Sc5Fe4Pd (P4/mmm)

This crystal was built from Sc5Co4Pd (P4/mmm) by replacing Co by Fe.

The geometry is from r2SCAN (VASP, 500 eV cutoff) under symmetry constraints. Single-point runs followed with BEEF-vdW (VASP). Values from PBEsol (Quantum ESPRESSO) and the machine-learned potential MACE-MPA-0 follow a separate relaxation.

Computing times, on virtual CPUs of a shared Intel Xeon server
Method | k-points | One run
r2SCAN (VASP) | 11×11×2 | not given
PBEsol (Quantum ESPRESSO) | 11×11×2 | 5.2 min on 16 CPUs
BEEF-vdW (VASP) | 11×11×2 | not given
MACE-MPA-0 | n/a | under 1 s on 1 CPU
PBEsol+DMFT (w2dynamics) | 10×10×2 | not given
One run is the wall time to compute the 10-atom cell from scratch, at fixed geometry with those k-points, plus any analysis of its bands, orbitals and charges, which differs between methods. DMFT's k-points and times are for primitive cells, which can have fewer atoms, and one run covers its bands and all the iterations of its loop.

A machine-learned potential finds that this structure, once disturbed, distorts and gains at least 7 meV per atom. r2SCAN tends to overstate a metal's moments. BEEF-vdW is a GGA with nonlocal correlation for dispersion forces, fitted with surface chemistry in mind. The density of states is a broadened average over interpolated bands, and can be 20% or more from the value at the Fermi level itself. The spins were started parallel, and another order may lie lower.

The crystal is tetragonal (P4/mmm). Its primitive cell in POSCAR format:
Sc5Fe4Pd
1.0
-3.3391 0 0
0 -3.3391 0
0 0 15.401
Sc Fe Pd
5 4 1
Direct
0 0 0
0 0 0.198
0 0 0.802
0 0 0.3941
0 0 0.6059
0.5 0.5 0.1126
0.5 0.5 0.8874
0.5 0.5 0.2856
0.5 0.5 0.7144
0.5 0.5 0.5

Formation energy (eV/atom): r2SCAN gives −0.154, PBEsol gives −0.232, MACE-MPA-0 gives −0.228
Spin moment per atom (μB): r2SCAN gives 0.61, PBEsol gives 0.22, BEEF-vdW gives 0.55
Volume per atom (Å³): r2SCAN gives 17.17, PBEsol gives 15.17, MACE-MPA-0 gives 16.02
Bulk modulus (GPa): MACE-MPA-0 gives 109
Density of states at E_F (states/eV per atom): r2SCAN gives 0.68, PBEsol gives 0.99, BEEF-vdW gives 1.00

It has no band gap in r2SCAN, and the states at the Fermi level are mainly Fe d and Sc d. Dynamical mean-field theory (PBEsol+DMFT in w2dynamics; U = 6.6 eV and J = 0.82 eV on Fe d; U = 5.1 eV and J = 0.7 eV on Pd d) describes the paramagnet at 600 K. Such results depend on U and J. The paramagnet is a metal whose quasiparticles are damped, so its mass enhancement is rough. It has a mass enhancement of 2.5 and unscreened d moments of up to 1.3 μB.

At 0 K, MACE-MPA-0 finds no imaginary vibration in a supercell of 40 atoms.